Relaxed structures from a DFT study of Sc on Si's site in Si (Fd-3m); Sc relaxed off the site

They can include metastable forms, forms that only their symmetry keeps from distorting, and reference structures, such as a clean host or a free molecule. Many lattices were held, and may come from another functional.

A supercell with the defect (1 Sc and 63 Si atoms, charge +1), relaxed in r2SCAN:
64
Lattice="0 0 10.8796 0 -10.8796 0 10.8796 0 0" pbc="T T T"
Si 3.395 -7.485 0.649
Si 8.742 -7.383 0.572
Si 3.497 -2.138 0.572
Si 8.845 -2.035 0.649
Si 6.12 -10.2 0.674
Si 0.68 -4.76 0.674
Si 6.12 -4.76 0.652
Sc 0.68 -10.2 1.388
Si 4.765 -8.829 2.017
Si 2.051 -6.115 2.017
Si 7.445 -6.085 2.042
Si 4.795 -3.435 2.042
Si 10.188 -3.406 2.017
Si 7.474 -0.692 2.017
Si 9.832 -8.473 2.258
Si 2.407 -1.048 2.257
Si 3.444 -10.19 3.415
Si 8.796 -10.21 3.415
Si 6.119 -7.484 3.395
Si 0.69 -7.437 3.415
Si 3.396 -4.761 3.395
Si 8.844 -4.76 3.395
Si 0.671 -2.084 3.415
Si 6.12 -2.036 3.395
Si 2.019 -8.861 4.759
Si 7.458 -8.824 4.799
Si 4.757 -6.123 4.754
Si 10.184 -6.098 4.799
Si 2.056 -3.422 4.799
Si 7.482 -3.398 4.754
Si 4.782 -0.696 4.799
Si 10.221 -0.659 4.759
Si 0.68 -10.2 6.145
Si 3.393 -7.487 6.101
Si 8.848 -7.488 6.143
Si 6.12 -4.76 6.108
Si 3.392 -2.032 6.143
Si 8.847 -2.034 6.102
Si 6.12 -10.2 6.156
Si 0.68 -4.76 6.156
Si 4.73 -8.845 7.486
Si 10.203 -8.844 7.511
Si 2.035 -6.15 7.486
Si 7.475 -6.115 7.478
Si 4.765 -3.406 7.478
Si 10.205 -3.37 7.486
Si 2.037 -0.677 7.511
Si 7.51 -0.675 7.486
Si 6.1 -7.477 8.819
Si 3.403 -4.78 8.819
Si 8.837 -4.74 8.82
Si 6.14 -2.043 8.82
Si 3.368 -10.177 8.873
Si 8.872 -10.223 8.873
Si 0.703 -7.512 8.873
Si 0.657 -2.008 8.873
Si 7.453 -8.855 10.162
Si 4.759 -6.121 10.197
Si 10.214 -6.094 10.162
Si 2.025 -3.427 10.162
Si 7.48 -3.4 10.197
Si 4.786 -0.666 10.162
Si 1.988 -8.892 10.288
Si 10.252 -0.628 10.288

A supercell with the defect (1 Sc and 215 Si atoms, charge +1), relaxed in r2SCAN:
216
Lattice="0 0 16.3194 0 -16.3194 0 16.3194 0 0" pbc="T T T"
Si 3.402 -12.915 0.649
Si 14.167 -12.807 0.595
Si 3.506 -2.146 0.585
Si 14.275 -2.042 0.649
Si 6.133 -15.64 0.676
Si 11.552 -15.636 0.676
Si 8.839 -12.917 0.677
Si 0.676 -10.192 0.676
Si 6.128 -10.192 0.677
Si 11.521 -10.162 0.668
Si 3.402 -7.484 0.674
Si 8.838 -7.478 0.673
Si 14.277 -7.479 0.677
Si 0.681 -4.773 0.675
Si 6.158 -4.798 0.658
Si 11.552 -4.768 0.677
Si 8.844 -2.042 0.675
Sc 0.737 -15.695 1.351
Si 4.778 -14.259 2.015
Si 10.195 -14.277 2.038
Si 2.051 -11.551 2.02
Si 7.482 -11.555 2.037
Si 12.862 -11.502 2.036
Si 4.761 -8.84 2.037
Si 10.181 -8.821 2.042
Si 15.637 -8.835 2.038
Si 2.038 -6.13 2.036
Si 7.493 -6.133 2.042
Si 12.915 -6.122 2.036
Si 4.822 -3.462 2.038
Si 10.2 -3.401 2.037
Si 15.619 -3.418 2.015
Si 7.49 -0.678 2.036
Si 12.911 -0.691 2.02
Si 15.333 -13.974 2.186
Si 2.454 -1.094 2.324
Si 3.442 -15.61 3.416
Si 8.842 -15.638 3.402
Si 14.233 -15.634 3.405
Si 0.675 -12.873 3.405
Si 6.127 -12.916 3.401
Si 11.553 -12.914 3.394
Si 3.397 -10.196 3.397
Si 8.838 -10.197 3.399
Si 14.274 -10.193 3.394
Si 0.678 -7.482 3.402
Si 6.12 -7.482 3.397
Si 11.557 -7.478 3.399
Si 3.404 -4.772 3.389
Si 8.842 -4.76 3.397
Si 14.276 -4.767 3.401
Si 0.65 -2.082 3.416
Si 6.132 -2.044 3.39
Si 11.556 -2.038 3.397
Si 2.015 -14.282 4.759
Si 7.486 -14.275 4.762
Si 12.893 -14.264 4.789
Si 4.76 -11.556 4.752
Si 10.196 -11.555 4.763
Si 15.624 -11.532 4.789
Si 2.04 -8.838 4.761
Si 7.477 -8.84 4.761
Si 12.916 -8.836 4.763
Si 4.762 -6.126 4.763
Si 10.2 -6.117 4.761
Si 15.635 -6.126 4.762
Si 2.06 -3.429 4.787
Si 7.486 -3.402 4.763
Si 12.916 -3.4 4.752
Si 4.789 -0.7 4.787
Si 10.198 -0.68 4.761
Si 15.642 -0.655 4.759
Si 0.677 -15.636 6.134
Si 6.135 -15.628 6.133
Si 11.543 -15.642 6.135
Si 3.399 -12.916 6.107
Si 8.841 -12.915 6.126
Si 14.28 -12.919 6.131
Si 0.683 -10.183 6.135
Si 6.117 -10.2 6.119
Si 11.56 -10.199 6.121
Si 3.4 -7.482 6.122
Si 8.838 -7.478 6.117
Si 14.275 -7.481 6.126
Si 0.668 -4.775 6.133
Si 6.117 -4.757 6.117
Si 11.56 -4.758 6.119
Si 3.396 -2.036 6.132
Si 8.842 -2.04 6.122
Si 14.276 -2.039 6.107
Si 4.75 -14.28 7.477
Si 10.194 -14.274 7.492
Si 15.635 -14.275 7.494
Si 2.035 -11.564 7.479
Si 7.475 -11.557 7.481
Si 12.916 -11.555 7.488
Si 4.759 -8.843 7.482
Si 10.198 -8.838 7.479
Si 15.634 -8.833 7.492
Si 2.046 -6.124 7.488
Si 7.479 -6.119 7.478
Si 12.918 -6.115 7.481
Si 4.763 -3.403 7.487
Si 10.203 -3.399 7.482
Si 15.64 -3.39 7.478
Si 2.038 -0.678 7.492
Si 7.485 -0.686 7.488
Si 12.924 -0.675 7.479
Si 3.398 -15.636 8.846
Si 8.838 -15.637 8.847
Si 14.28 -15.642 8.848
Si 0.683 -12.92 8.848
Si 6.112 -12.918 8.836
Si 11.562 -12.92 8.848
Si 3.4 -10.206 8.838
Si 8.838 -10.198 8.837
Si 14.281 -10.202 8.848
Si 0.677 -7.477 8.847
Si 6.119 -7.479 8.837
Si 11.558 -7.478 8.837
Si 3.397 -4.757 8.845
Si 8.839 -4.759 8.837
Si 14.278 -4.752 8.836
Si 0.676 -2.038 8.846
Si 6.117 -2.037 8.845
Si 11.567 -2.04 8.838
Si 2.038 -14.28 10.211
Si 7.469 -14.279 10.197
Si 12.923 -14.279 10.209
Si 4.755 -11.564 10.204
Si 10.197 -11.557 10.199
Si 15.639 -11.563 10.209
Si 2.039 -8.847 10.198
Si 7.479 -8.839 10.198
Si 12.917 -8.837 10.199
Si 4.76 -6.121 10.199
Si 10.199 -6.119 10.198
Si 15.639 -6.109 10.197
Si 2.039 -3.395 10.206
Si 7.481 -3.4 10.199
Si 12.924 -3.395 10.204
Si 4.755 -0.679 10.206
Si 10.207 -0.679 10.198
Si 15.641 -0.677 10.211
Si 0.681 -15.64 11.574
Si 6.115 -15.637 11.561
Si 11.565 -15.641 11.565
Si 3.398 -12.923 11.57
Si 8.832 -12.919 11.551
Si 14.287 -12.927 11.574
Si 0.682 -10.205 11.565
Si 6.118 -10.201 11.554
Si 11.558 -10.199 11.557
Si 3.401 -7.486 11.552
Si 8.839 -7.48 11.556
Si 14.279 -7.472 11.551
Si 0.678 -4.755 11.561
Si 6.12 -4.76 11.556
Si 11.561 -4.758 11.554
Si 3.393 -2.033 11.569
Si 8.846 -2.041 11.553
Si 14.283 -2.038 11.57
Si 4.755 -14.289 12.93
Si 10.191 -14.278 12.907
Si 15.645 -14.285 12.945
Si 2.034 -11.571 12.935
Si 7.477 -11.56 12.914
Si 12.919 -11.559 12.916
Si 4.758 -8.844 12.915
Si 10.199 -8.839 12.917
Si 15.638 -8.831 12.907
Si 2.038 -6.127 12.908
Si 7.479 -6.119 12.915
Si 12.92 -6.117 12.914
Si 4.759 -3.399 12.914
Si 10.204 -3.398 12.915
Si 15.649 -3.395 12.93
Si 2.037 -0.677 12.942
Si 7.487 -0.678 12.908
Si 12.931 -0.674 12.935
Si 14.305 -15.657 14.311
Si 3.377 -15.618 14.304
Si 8.84 -15.64 14.273
Si 0.698 -12.944 14.311
Si 6.117 -12.918 14.276
Si 11.545 -12.916 14.264
Si 3.401 -10.204 14.278
Si 8.836 -10.199 14.272
Si 14.276 -10.185 14.264
Si 0.68 -7.48 14.273
Si 6.122 -7.486 14.27
Si 11.559 -7.476 14.273
Si 3.404 -4.774 14.263
Si 8.846 -4.762 14.27
Si 14.278 -4.757 14.275
Si 0.658 -2.016 14.304
Si 6.133 -2.045 14.264
Si 11.564 -2.041 14.278
Si 7.484 -14.274 15.632
Si 12.897 -14.288 15.613
Si 10.193 -11.555 15.634
Si 4.775 -11.548 15.641
Si 15.648 -11.537 15.613
Si 2.04 -8.84 15.633
Si 7.482 -8.836 15.635
Si 12.915 -8.833 15.634
Si 4.762 -6.13 15.63
Si 10.196 -6.122 15.635
Si 15.634 -6.124 15.632
Si 2.022 -3.428 15.611
Si 7.49 -3.402 15.63
Si 12.908 -3.415 15.641
Si 4.788 -0.662 15.611
Si 10.2 -0.68 15.633
Si 2.004 -14.323 15.717
Si 15.684 -0.643 15.718

A supercell with the defect (1 Sc and 63 Si atoms, charge +1), relaxed in HSE06 with r2SCAN's correction to the forces for the k-mesh:
64
Lattice="0 0 10.8634 0 -10.8634 0 10.8634 0 0" pbc="T T T"
Si 6.113 -10.19 0.694
Sc 1.461 -10.118 0.703
Si 8.844 -7.509 0.694
Si 3.376 -7.412 0.693
Si 6.156 -4.76 0.696
Si 0.658 -4.737 0.701
Si 3.393 -2.095 0.697
Si 8.862 -1.974 0.662
Si 4.699 -8.865 2.018
Si 10.245 -8.871 1.977
Si 10.115 -3.412 2.04
Si 7.458 -6.161 2.075
Si 1.986 -6.094 2.071
Si 4.781 -3.426 2.071
Si 7.473 -0.679 2.052
Si 2.166 -1.042 2.391
Si 8.852 -10.169 3.364
Si 0.629 -7.48 3.398
Si 6.05 -7.502 3.4
Si 3.379 -4.761 3.407
Si 8.794 -4.778 3.419
Si 6.118 -2.038 3.408
Si 3.384 -10.211 3.452
Si 0.537 -2.156 3.53
Si 7.446 -8.841 4.731
Si 1.99 -8.824 4.765
Si 4.724 -6.119 4.772
Si 10.168 -6.104 4.776
Si 2.033 -3.43 4.811
Si 7.448 -3.403 4.778
Si 4.782 -0.689 4.796
Si 10.123 -0.657 4.804
Si 0.657 -10.185 6.128
Si 6.15 -10.202 6.133
Si 3.37 -7.489 6.118
Si 8.778 -7.466 6.09
Si 0.645 -4.761 6.142
Si 6.085 -4.763 6.126
Si 3.384 -2.031 6.127
Si 8.787 -2.044 6.147
Si 10.109 -8.842 7.447
Si 4.772 -8.819 7.457
Si 2.038 -6.092 7.468
Si 7.447 -6.11 7.485
Si 4.728 -3.396 7.486
Si 10.164 -3.388 7.491
Si 1.99 -0.697 7.479
Si 7.467 -0.679 7.536
Si 0.511 -7.366 8.747
Si 3.393 -10.206 8.79
Si 6.109 -7.48 8.846
Si 8.782 -4.727 8.836
Si 6.069 -2.036 8.849
Si 8.861 -10.22 8.89
Si 3.378 -4.752 8.855
Si 0.626 -2.029 8.855
Si 2.24 -8.424 9.778
Si 7.47 -8.84 10.197
Si 4.783 -6.08 10.189
Si 10.121 -6.054 10.23
Si 1.999 -3.392 10.188
Si 7.466 -3.342 10.211
Si 4.725 -0.666 10.229
Si 10.324 -0.573 10.289

A supercell with the defect (1 Sc and 63 Si atoms, charge +1), relaxed in HSE06 with r2SCAN's correction to the forces for the k-mesh:
64
Lattice="0 0 10.8634 0 -10.8634 0 10.8634 0 0" pbc="T T T"
Si 3.392 -7.474 0.639
Si 8.728 -7.37 0.557
Si 6.112 -4.754 0.648
Si 3.495 -2.137 0.557
Si 8.832 -2.034 0.639
Si 6.112 -10.185 0.669
Si 0.68 -4.754 0.669
Sc 0.68 -10.185 1.429
Si 4.757 -8.811 2.008
Si 2.05 -6.104 2.008
Si 7.435 -6.077 2.034
Si 4.784 -3.426 2.034
Si 10.169 -3.399 2.008
Si 7.462 -0.693 2.008
Si 9.803 -8.445 2.263
Si 2.416 -1.058 2.263
Si 3.443 -10.171 3.407
Si 8.78 -10.2 3.407
Si 6.113 -7.474 3.384
Si 0.694 -7.423 3.407
Si 3.391 -4.753 3.384
Si 8.832 -4.755 3.384
Si 0.666 -2.085 3.407
Si 6.111 -2.033 3.384
Si 4.751 -6.111 4.741
Si 7.469 -3.393 4.741
Si 2.013 -8.848 4.752
Si 7.445 -8.809 4.791
Si 10.167 -6.087 4.791
Si 2.052 -3.416 4.791
Si 4.774 -0.694 4.791
Si 10.206 -0.655 4.752
Si 0.68 -10.185 6.136
Si 6.112 -10.185 6.148
Si 3.391 -7.475 6.085
Si 8.837 -7.479 6.13
Si 0.68 -4.754 6.148
Si 6.112 -4.754 6.094
Si 3.386 -2.028 6.13
Si 8.832 -2.033 6.085
Si 4.718 -8.83 7.474
Si 10.187 -8.829 7.502
Si 2.031 -6.144 7.474
Si 7.463 -6.105 7.463
Si 4.756 -3.398 7.463
Si 10.188 -3.36 7.474
Si 2.032 -0.674 7.502
Si 7.502 -0.674 7.474
Si 6.092 -7.466 8.801
Si 3.399 -4.774 8.801
Si 8.824 -4.734 8.801
Si 6.131 -2.041 8.801
Si 3.358 -10.157 8.862
Si 8.865 -10.214 8.862
Si 0.708 -7.508 8.862
Si 0.652 -2 8.862
Si 7.44 -8.844 10.141
Si 10.202 -6.082 10.141
Si 2.017 -3.421 10.141
Si 4.779 -0.66 10.141
Si 4.753 -6.109 10.178
Si 7.467 -3.395 10.178
Si 1.972 -8.889 10.293
Si 10.247 -0.614 10.293

A supercell with the defect (1 Sc and 63 Si atoms, charge +1), relaxed in PBEsol with r2SCAN's correction to the forces for the k-mesh:
64
Lattice="0 0 10.8716 0 -10.8716 0 10.8716 0 0" pbc="T T T"
Si 8.729 -7.37 0.528
Si 3.503 -2.144 0.528
Si 3.381 -7.493 0.636
Si 6.116 -4.757 0.65
Si 8.852 -2.022 0.636
Si 6.116 -10.193 0.668
Si 0.68 -4.757 0.668
Sc 0.68 -10.193 1.544
Si 4.759 -8.818 2.007
Si 2.052 -6.111 2.007
Si 7.447 -6.088 2.031
Si 4.782 -3.423 2.031
Si 10.177 -3.4 2.007
Si 7.47 -0.693 2.007
Si 9.79 -8.431 2.254
Si 2.439 -1.08 2.254
Si 3.444 -10.185 3.402
Si 8.788 -10.2 3.402
Si 6.122 -7.485 3.382
Si 0.688 -7.43 3.402
Si 3.389 -4.751 3.382
Si 8.844 -4.763 3.382
Si 0.673 -2.085 3.402
Si 6.11 -2.03 3.382
Si 2.01 -8.86 4.745
Si 4.755 -6.114 4.734
Si 7.473 -3.396 4.734
Si 10.219 -0.651 4.745
Si 7.452 -8.82 4.798
Si 10.178 -6.093 4.798
Si 2.05 -3.418 4.798
Si 4.777 -0.691 4.798
Si 0.68 -10.193 6.142
Si 3.392 -7.481 6.076
Si 8.845 -7.486 6.137
Si 6.116 -4.757 6.091
Si 3.387 -2.028 6.137
Si 8.84 -2.033 6.076
Si 6.116 -10.193 6.163
Si 0.68 -4.757 6.163
Si 4.708 -8.836 7.481
Si 10.196 -8.837 7.513
Si 2.034 -6.162 7.481
Si 7.467 -6.108 7.464
Si 4.762 -3.403 7.464
Si 10.195 -3.349 7.481
Si 2.033 -0.674 7.513
Si 7.52 -0.675 7.481
Si 6.09 -7.47 8.801
Si 3.404 -4.783 8.801
Si 8.828 -4.731 8.801
Si 6.142 -2.045 8.801
Si 3.344 -10.155 8.881
Si 8.888 -10.231 8.881
Si 0.718 -7.529 8.881
Si 0.642 -1.985 8.881
Si 7.441 -8.857 10.134
Si 10.216 -6.082 10.134
Si 2.013 -3.428 10.134
Si 4.787 -0.654 10.134
Si 4.752 -6.118 10.189
Si 7.477 -3.393 10.189
Si 1.931 -8.939 10.348
Si 10.298 -0.572 10.348
